Relaxed structures: CrMoN2

Biaxial strain was applied to CrMoN2 in the (0001) plane. Positive strain is tensile. The atoms and the rest of the lattice relaxed, so that the only stress is the imposed one.

CrMoN2 (P-3m1), -1% biaxial strain in the (0001) plane, relaxed in PBEsol (VASP):
{"group": "P-3m1", "cell": {"a": 2.738, "c": 5.382}, "sites": [["Cr", "1b", 0, 0, 0.5], ["Mo", "1a", 0, 0, 0], ["N", "2d", "1/3", "2/3", 0.7312]]}

CrMoN2 (P-3m1), +1% biaxial strain in the (0001) plane, relaxed in PBEsol (VASP):
{"group": "P-3m1", "cell": {"a": 2.794, "c": 5.325}, "sites": [["Cr", "1b", 0, 0, 0.5], ["Mo", "1a", 0, 0, 0], ["N", "2d", "1/3", "2/3", 0.7316]]}

CrMoN2 (P-3m1), +2% biaxial strain in the (0001) plane, relaxed in PBEsol (VASP):
{"group": "P-3m1", "cell": {"a": 2.821, "c": 5.297}, "sites": [["Cr", "1b", 0, 0, 0.5], ["Mo", "1a", 0, 0, 0], ["N", "2d", "1/3", "2/3", 0.7318]]}

CrMoN2 (P-3m1), +2% biaxial strain in the (0001) plane, other dimensions held, relaxed in PBEsol (VASP):
{"group": "P-3m1", "cell": {"a": 2.821, "c": 5.354}, "sites": [["Cr", "1b", 0, 0, 0.5], ["Mo", "1a", 0, 0, 0], ["N", "2d", "1/3", "2/3", 0.7321]]}
